Relaxed structures: YbZnS2

Hydrostatic pressure was applied to YbZnS2. The atoms and the lattice relaxed at each pressure.

YbZnS2 (R-3m), at 2 GPa, relaxed in PBE (VASP):
{"group": "R-3m", "cell": {"a": 3.8, "c": 18.167}, "sites": [["S", "6c", 0, 0, 0.2584], ["Yb", "3b", 0, 0, 0.5], ["Zn", "3a", 0, 0, 0]]}

YbZnS2 (R-3m), at 4 GPa, relaxed in PBE (VASP):
{"group": "R-3m", "cell": {"a": 3.771, "c": 18.012}, "sites": [["S", "6c", 0, 0, 0.2584], ["Yb", "3b", 0, 0, 0.5], ["Zn", "3a", 0, 0, 0]]}

YbZnS2 (R-3m), at 6 GPa, relaxed in PBE (VASP):
{"group": "R-3m", "cell": {"a": 3.746, "c": 17.871}, "sites": [["S", "6c", 0, 0, 0.2585], ["Yb", "3b", 0, 0, 0.5], ["Zn", "3a", 0, 0, 0]]}

YbZnS2 (R-3m), at 8 GPa, relaxed in PBE (VASP):
{"group": "R-3m", "cell": {"a": 3.723, "c": 17.742}, "sites": [["S", "6c", 0, 0, 0.2585], ["Yb", "3b", 0, 0, 0.5], ["Zn", "3a", 0, 0, 0]]}
